Relaxed structures: Ba2Sc2O5

In Ba2Sc2O5, every Ba atom was replaced by Ca or Sr. Each began in the structure of Ba2Sc2O5, and the atoms and the lattice relaxed within its symmetry.

Ba2Sc2O5 (C2/m), relaxed in WC (SIESTA):
{"group": "C2/m", "cell": {"a": 11.669, "b": 4.22, "c": 6.231, "beta": 108.49}, "sites": [["Ba", "4i", 0.1062, 0.5, 0.3256], ["O", "2a", 0, 0, 0], ["O", "4i", 0.152, 0, 0.5788], ["O", "4i", 0.1673, 0.5, 0.9412], ["Sc", "4i", 0.1508, 0, 0.8881]]}

Ca2Sc2O5 (C2/m), relaxed in r2SCAN (our DFT code):
{"group": "C2/m", "cell": {"a": 11.178, "b": 3.927, "c": 6.481, "beta": 125.43}, "sites": [["Ca", "4i", 0.1256, 0.5, 0.2701], ["O", "2a", 0, 0, 0], ["O", "4i", 0.1244, 0, 0.5033], ["O", "4i", 0.1472, 0.5, 0.9225], ["Sc", "4i", 0.1108, 0, 0.8096]]}

Ca2Sc2O5 (C2/m), relaxed in WC (SIESTA):
{"group": "C2/m", "cell": {"a": 11.158, "b": 3.905, "c": 6.444, "beta": 125.22}, "sites": [["Ca", "4i", 0.1261, 0.5, 0.2711], ["O", "2a", 0, 0, 0], ["O", "4i", 0.1237, 0, 0.5015], ["O", "4i", 0.148, 0.5, 0.9255], ["Sc", "4i", 0.1109, 0, 0.8098]]}

Sr2Sc2O5 (C2/m), held on the lattice of Ba2Sc2O5, relaxed in r2SCAN (our DFT code):
{"group": "C2/m", "cell": {"a": 11.748, "b": 4.22, "c": 6.294, "beta": 107.45}, "sites": [["O", "2a", 0, 0, 0], ["O", "4i", 0.1544, 0, 0.5707], ["O", "4i", 0.1697, 0.5, 0.9531], ["Sc", "4i", 0.149, 0, 0.8818], ["Sr", "4i", 0.1188, 0.5, 0.3254]]}

Sr2Sc2O5 (C2/m), held on the lattice of Ba2Sc2O5, relaxed in PBEsol (our DFT code):
{"group": "C2/m", "cell": {"a": 11.684, "b": 4.195, "c": 6.229, "beta": 107.81}, "sites": [["O", "2a", 0, 0, 0], ["O", "4i", 0.1548, 0, 0.5682], ["O", "4i", 0.1694, 0.5, 0.9528], ["Sc", "4i", 0.1487, 0, 0.881], ["Sr", "4i", 0.1193, 0.5, 0.3251]]}

Sr2Sc2O5 (C2/m), held on the lattice of Ba2Sc2O5, relaxed in WC (SIESTA):
{"group": "C2/m", "cell": {"a": 11.67, "b": 4.22, "c": 6.232, "beta": 108.49}, "sites": [["O", "2a", 0, 0, 0], ["O", "4i", 0.1541, 0, 0.5668], ["O", "4i", 0.1681, 0.5, 0.9494], ["Sc", "4i", 0.1483, 0, 0.8794], ["Sr", "4i", 0.118, 0.5, 0.3221]]}
